Crystal record: Nb2V2CN3 (Cmmm)

The starting structure is that of NbN (Fm-3m), with 1/2 of the Nb replaced by V and 1/4 of the N replaced by C in one ordered arrangement.

Method
VASP relaxed the cell in PBEsol, with PBE PAW potentials (C, N, V_sv, Nb_sv), a 520 eV cutoff, Gaussian smearing of 0.1 eV. A copy was also relaxed with the machine-learned potential PET-MAD-S 1.6.

Computing times, on virtual CPUs of a shared server
Method | k-points | Work | Runs | Total CPU time
PBEsol (VASP) | 8×8×13 | 6 cells of 8 atoms, relaxed | 40 | 1.7 h
r2SCAN (VASP) | 8×8×13 | 6 cells of 8 atoms, fixed geometry | 16 | 64 min
PET-MAD-S 1.6 | n/a | 6 cells of 8 atoms, relaxed, some with phonons and elastic constants | 178 | 1.1 min
This crystal was computed as one of a series. A total includes any relaxation, mostly from another method's geometry, and further runs for band edges, spin states, other properties or references, whose cells and meshes can differ.

The formation energy's elemental references include diamond-cubic C. The density of states is a broadened average over interpolated bands, and can be 20% or more from the value at the Fermi level itself.

Structure
data_Nb2V2CN3
_symmetry_space_group_name_H-M 'Cmmm'
_symmetry_Int_Tables_number 65
_cell_length_a 6.058
_cell_length_b 8.525
_cell_length_c 3.014
_cell_angle_alpha 90
_cell_angle_beta 90
_cell_angle_gamma 90
loop_
_atom_site_label
_atom_site_fract_x
_atom_site_fract_y
_atom_site_fract_z
C1 0 0 0.5
N1 0.25 0.25 0
N2 0 0.5 0.5
V1 0.2281 0 0
Nb1 0 0.2501 0.5

Stability
At 0 K, PET-MAD-S 1.6 finds it unstable, with imaginary vibration in a supercell of 64 atoms (down to 128i cm⁻¹).

Properties
Method | Formation energy (eV/atom) | Volume per atom (Å³) | Bulk modulus (GPa) | Density of states at E_F (states/eV per atom)
PBEsol | −1.024 | 9.73 | n/a | 0.57
PET-MAD-S 1.6 | −1.034 | 9.96 | 281 | n/a

It has no band gap in PBEsol, and the states at the Fermi level are mainly V d and Nb d.